AgAuIn2 (Pmc21)

AgAuIn2 was derived from AuAl (P21/m) by replacing Al by In, then making a 1 + 1 superlattice of Au and Ag (010) planes.

Structure relaxed by r2SCAN in our DFT code. Relaxed separately: PBEsol (our DFT code).

Computing times, on virtual CPUs of a shared AMD EPYC server
Method | k-points | One run
r2SCAN (our DFT code) | 9×6×6 | 2.1 min on 1 CPU
r2SCAN (VASP) | 9×6×6 | not given
PBEsol (our DFT code) | 9×6×6 | 89 s on 1 CPU
MS0 (VASP) | 9×6×6 | not given
r2SCAN+SOC (our DFT code) | 9×6×6 | 90 s on 4 CPUs
HSE12s+SOC (our DFT code) | 9×6×6 | 8.8 min on 16 CPUs
One run is the wall time to compute the 8-atom cell from scratch, at fixed geometry with those k-points, plus any analysis of its bands, orbitals and charges, which differs between methods.

The density of states is a broadened average over interpolated bands, and can be 20% or more from the value at the Fermi level itself. The k-mesh alone can make changes of about 3% in the density of states, so its trend here is hardly resolved.

data_AgAuIn2
_symmetry_space_group_name_H-M 'Pmc21'
_symmetry_Int_Tables_number 26
_cell_length_a 3.756
_cell_length_b 6.483
_cell_length_c 7.039
_cell_angle_alpha 90
_cell_angle_beta 90
_cell_angle_gamma 90
loop_
_atom_site_label
_atom_site_fract_x
_atom_site_fract_y
_atom_site_fract_z
In1 0 0.3396 0.3183
In2 0.5 0.1807 0.6792
Ag1 0 0.0738 0.9865
Au1 0.5 0.4149 0.0159

Property | r2SCAN | PBEsol
Formation energy (eV/atom) | −0.143 | −0.124
Volume per atom (Å³) | 21.43 | 20.80
Density of states within 0.4 eV of E_F (states/eV per atom) | 0.31 | 0.32

It has no band gap in r2SCAN. It has none in HSE12s+SOC either. The hybrid HSE06 in our DFT code has no result, as it relaxes the crystal to another structure. The machine-learned potential MACE-MPA-0 has no result, as it relaxes the crystal to another structure.